Crystal record: Ti3Mn3InP (Amm2)

Ti3Mn3InP was modelled from Ti3Mn3InAs (Amm2; itself made from Mn3Sn by substitution) by replacing As by P.

How was it computed?
VASP relaxed the cell in PBEsol, with PBE PAW potentials (P, Ti_sv, Mn_pv, In_d), a 500 eV cutoff, Gaussian smearing of 0.1 eV. A copy was also relaxed with the machine-learned potential PET-OMat-S.

Computing times, on virtual CPUs of a shared Intel Xeon server
Method | k-points | One run
PBEsol (VASP) | 9×8×8 | 3 min on 8 CPUs
r2SCAN (VASP) | 9×8×8 | 4.5 min on 8 CPUs
PET-OMat-S | n/a | under 1 s on 1 CPU
One run is the wall time to compute the 8-atom cell from scratch, at fixed geometry with those k-points, plus any analysis of its bands, orbitals and charges, which differs between methods.

The cell's proportions changed by 86% as it relaxed. The formation energy's elemental references include antiferromagnetic fcc Mn and orthorhombic P. The density of states is a broadened average over interpolated bands, and can be 20% or more from the value at the Fermi level itself. Bulk Ti3Mn3InP was computed with parallel spins. At its relaxed geometry under PBEsol, one antiparallel start ends within 15 meV per magnetic atom, so the true order is left open.

Where are the atoms?
The crystal is orthorhombic, Amm2 (No. 38), with a = 4.307 Å, b = 8.245 Å, c = 6.092 Å. Its sites are Ti 2a (0, 0, 0.118), 4e (1/2, 0.269, 0.124); Mn 4d (0, 0.245, 0.375), 2b (1/2, 0, 0.920); P 2b (1/2, 0, 0.319); In 2a (0, 0, 0.645).

What is known of its stability?
At 0 K, PET-OMat-S finds no imaginary vibration in a supercell of 64 atoms.

What does the calculation predict?
Property | PBEsol | PET-OMat-S
Formation energy (eV/atom) | −0.275 | −0.259
Spin moment per atom (μB) | 0.12 | n/a
Volume per atom (Å³) | 13.52 | 14.11
Bulk modulus (GPa) | n/a | 132
Density of states at E_F (states/eV per atom) | 0.72 | n/a

It has no band gap in PBEsol, and the states at the Fermi level are mainly Mn d.